Relaxed structures: V2FePt5

In V2FePt5, every Pt atom was replaced by Al or Ni. Each began in the structure of V2FePt5, and the atoms and the lattice relaxed within its symmetry.

V2FeNi5 (Cmmm), held on the lattice of V2FePt5, spin-polarized, relaxed in PBEsol (VASP) (doubtful):
{"group": "Cmmm", "cell": {"a": 5.385, "b": 7.695, "c": 5.403}, "sites": [["Fe", "2b", 0, 0.5, 0], ["Ni", "2d", 0, 0, 0.5], ["Ni", "8m", 0.25, 0.25, 0.2497], ["V", "2a", 0, 0, 0], ["V", "2c", 0, 0.5, 0.5]]}
